Relaxed structures: TaW3

Films of TaW3 with (110) faces were cut to different thicknesses. Each has the bulk's composition, and bare surfaces. The in-plane lattice was held at the bulk's, and all atoms relaxed.

TaW3 (Fm-3m), relaxed in LDA (Quantum ESPRESSO):
{"group": "Fm-3m", "cell": {"a": 6.315}, "sites": [["Ta", "4a", 0, 0, 0], ["W", "4b", 0, 0, 0.5], ["W", "8c", 0.25, 0.25, 0.25]]}

The (110) surface of TaW3 (Fm-3m), 4.5 Å film, relaxed in LDA (Quantum ESPRESSO):
8
Lattice="4.4655 0 0 0 6.3152 0 0 0 15.2381" pbc="T T F"
Ta 2.233 3.158 6.451
W 0 1.495 6.578
W 0 4.82 6.578
W 2.233 0 6.698
W 0 3.158 8.54
W 2.233 1.663 8.66
W 2.233 4.652 8.66
Ta 0 0 8.787

The (110) surface of TaW3 (Fm-3m), 6.7 Å film, relaxed in LDA (Quantum ESPRESSO):
12
Lattice="4.4655 0 0 0 6.3152 0 0 0 17.4761" pbc="T T F"
Ta 2.233 3.158 6.486
W 2.233 0 6.609
W 0 1.554 6.566
W 0 4.761 6.566
Ta 0 0 8.738
W 2.233 1.6 8.738
W 0 3.158 8.738
W 2.233 4.715 8.738
W 2.233 0 10.867
W 0 1.554 10.91
W 0 4.761 10.91
Ta 2.233 3.158 10.99

The (110) surface of TaW3 (Fm-3m), 9.0 Å film, relaxed in LDA (Quantum ESPRESSO):
16
Lattice="4.4655 0 0 0 6.3152 0 0 0 19.7142" pbc="T T F"
Ta 2.233 3.158 6.5
W 2.233 0 6.626
W 0 1.556 6.574
W 0 4.759 6.574
W 2.233 1.586 8.74
W 0 3.158 8.711
W 2.233 4.729 8.74
Ta 0 0 8.757
W 2.233 0 11.003
W 0 1.571 10.975
Ta 2.233 3.158 10.957
W 0 4.744 10.975
W 2.233 1.601 13.14
W 0 3.158 13.089
W 2.233 4.714 13.14
Ta 0 0 13.214
